Relaxed structures: RuSb

Superlattices of RuSb and RuBi were built with (010) interfaces. Each has n planes of Sb and then n of Bi, and n was varied. Each stands free: its atoms and lattice relaxed, so the two kinds of layer share one in-plane lattice. The two pure crystals are given unstrained, in the same structure.

Ru2BiSb (Pmc21), 1 + 1 superlattice, relaxed in PBEsol (Quantum ESPRESSO):
{"group": "Pmc2_1", "cell": {"a": 3.955, "b": 6.607, "c": 5.861}, "sites": [["Bi", "2b", 0.5, 0.1606, 0.8], ["Ru", "2a", 0, 0.0475, 0.5044], ["Ru", "2b", 0.5, 0.4586, 0.4919], ["Sb", "2a", 0, 0.3404, 0.2037]]}

Ru2BiSb (P21/c), 2 + 2 superlattice, relaxed in PBEsol (Quantum ESPRESSO):
{"group": "P2_1/c", "cell": {"a": 7.455, "b": 6.745, "c": 6.058, "beta": 90.16}, "sites": [["Bi", "4e", 0.3781, 0.0953, 0.2931], ["Ru", "4e", 0.1013, 0.2041, 0.0085], ["Ru", "4e", 0.3447, 0.7023, 0.4999], ["Sb", "4e", 0.1231, 0.5612, 0.1979]]}

RuBi (Pnma), relaxed in r2SCAN (VASP):
{"group": "Pnma", "cell": {"a": 5.911, "b": 4.058, "c": 6.862}, "sites": [["Bi", "4c", 0.2131, 0.25, 0.4118], ["Ru", "4c", 0.0028, 0.25, 0.7829]]}

RuBi (Pnma), relaxed in PBEsol (Quantum ESPRESSO):
{"group": "Pnma", "cell": {"a": 5.869, "b": 4.068, "c": 6.741}, "sites": [["Bi", "4c", 0.2066, 0.25, 0.4082], ["Ru", "4c", 0.006, 0.25, 0.7899]]}
